Relaxed structures: InSb

In InSb, a fraction x of the In atoms was replaced by Al. Every composition used one cell of 12 atoms with 6 of these sites, and the atoms and the lattice relaxed.

InSb (P63mc), relaxed in PBEsol0 (VASP):
{"group": "P6_3mc", "cell": {"a": 4.557, "c": 7.491}, "sites": [["In", "2b", "1/3", "2/3", 0.5003], ["Sb", "2b", "1/3", "2/3", 0.126]]}

AlIn5Sb6 (P31m), relaxed in PBEsol (VASP):
{"group": "P31m", "cell": {"a": 7.885, "c": 7.509}, "sites": [["Al", "1a", 0, 0, 0.9986], ["In", "2b", "1/3", "2/3", 0.9997], ["In", "3c", 0, 0.3288, 0.5009], ["Sb", "1a", 0, 0, 0.3562], ["Sb", "2b", "1/3", "2/3", 0.3762], ["Sb", "3c", 0, 0.3198, 0.8776]]}

AlIn5Sb6 (P31m), relaxed in HSE06 (VASP):
{"group": "P31m", "cell": {"a": 7.914, "c": 7.516}, "sites": [["Al", "1a", 0, 0, 0.0016], ["In", "2b", "1/3", "2/3", 0.0005], ["In", "3c", 0, 0.3286, 0.4996], ["Sb", "1a", 0, 0, 0.644], ["Sb", "2b", "1/3", "2/3", 0.6231], ["Sb", "3c", 0, 0.3191, 0.1221]]}

AlIn5Sb6 (P31m), relaxed in PBEsol0 (VASP):
{"group": "P31m", "cell": {"a": 7.817, "c": 7.426}, "sites": [["Al", "1a", 0, 0, 0.0014], ["In", "2b", "1/3", "2/3", 0.0007], ["In", "3c", 0, 0.671, 0.4995], ["Sb", "1a", 0, 0, 0.6428], ["Sb", "2b", "1/3", "2/3", 0.6234], ["Sb", "3c", 0, 0.6799, 0.1223]]}

Al2InSb3 (Cmc21), relaxed in r2SCAN (VASP):
{"group": "Cmc2_1", "cell": {"a": 13.319, "b": 7.692, "c": 7.321}, "sites": [["Al", "8b", 0.1688, 0.1644, 0.9996], ["In", "4a", 0, 0.3291, 0.5006], ["Sb", "4a", 0, 0.3185, 0.8878], ["Sb", "8b", 0.1742, 0.1594, 0.3668]]}

Al2InSb3 (Cmc21), relaxed in PBEsol (VASP):
{"group": "Cmc2_1", "cell": {"a": 13.271, "b": 7.665, "c": 7.294}, "sites": [["Al", "8b", 0.1687, 0.1646, 0.5004], ["In", "4a", 0, 0.3291, 0.9994], ["Sb", "4a", 0, 0.3194, 0.6128], ["Sb", "8b", 0.1738, 0.1596, 0.133]]}

Al2InSb3 (Cmc21), relaxed in HSE06 (VASP):
{"group": "Cmc2_1", "cell": {"a": 13.297, "b": 7.68, "c": 7.298}, "sites": [["Al", "8b", 0.1688, 0.1645, 0.5006], ["In", "4a", 0, 0.329, 0.9996], ["Sb", "4a", 0, 0.3187, 0.6121], ["Sb", "8b", 0.1742, 0.1594, 0.133]]}

Al2InSb3 (Cmc21), relaxed in PBEsol0 (VASP):
{"group": "Cmc2_1", "cell": {"a": 13.169, "b": 7.605, "c": 7.229}, "sites": [["Al", "8b", 0.1686, 0.1647, 0.9995], ["In", "4a", 0, 0.3292, 0.5003], ["Sb", "4a", 0, 0.3197, 0.887], ["Sb", "8b", 0.1737, 0.1597, 0.3674]]}

Al5InSb6 (P31m), relaxed in r2SCAN (VASP):
{"group": "P31m", "cell": {"a": 7.618, "c": 7.255}, "sites": [["Al", "2b", "1/3", "2/3", 0.0001], ["Al", "3c", 0, 0.3373, 0.4995], ["In", "1a", 0, 0, 0.0014], ["Sb", "1a", 0, 0, 0.3919], ["Sb", "2b", "1/3", "2/3", 0.3709], ["Sb", "3c", 0, 0.3483, 0.8694]]}

Al5InSb6 (P31m), relaxed in HSE06 (VASP):
{"group": "P31m", "cell": {"a": 7.606, "c": 7.231}, "sites": [["Al", "2b", "1/3", "2/3", 0], ["Al", "3c", 0, 0.3373, 0.4993], ["In", "1a", 0, 0, 0.001], ["Sb", "1a", 0, 0, 0.3918], ["Sb", "2b", "1/3", "2/3", 0.3712], ["Sb", "3c", 0, 0.3482, 0.8697]]}

Al5InSb6 (P31m), relaxed in PBEsol0 (VASP):
{"group": "P31m", "cell": {"a": 7.539, "c": 7.169}, "sites": [["Al", "2b", "1/3", "2/3", 0.9998], ["Al", "3c", 0, 0.3371, 0.5008], ["In", "1a", 0, 0, 0.999], ["Sb", "1a", 0, 0, 0.6092], ["Sb", "2b", "1/3", "2/3", 0.6286], ["Sb", "3c", 0, 0.3473, 0.1301]]}

AlSb (P63mc), relaxed in r2SCAN (VASP):
{"group": "P6_3mc", "cell": {"a": 4.358, "c": 7.187}, "sites": [["Al", "2b", "1/3", "2/3", 0.5], ["Sb", "2b", "1/3", "2/3", 0.1263]]}

AlSb (P63mc), relaxed in HSE06 (VASP):
{"group": "P6_3mc", "cell": {"a": 4.351, "c": 7.163}, "sites": [["Al", "2b", "1/3", "2/3", 0.9998], ["Sb", "2b", "1/3", "2/3", 0.3739]]}

AlSb (P63mc), relaxed in PBEsol0 (VASP):
{"group": "P6_3mc", "cell": {"a": 4.316, "c": 7.107}, "sites": [["Al", "2b", "1/3", "2/3", 0.4998], ["Sb", "2b", "1/3", "2/3", 0.8739]]}
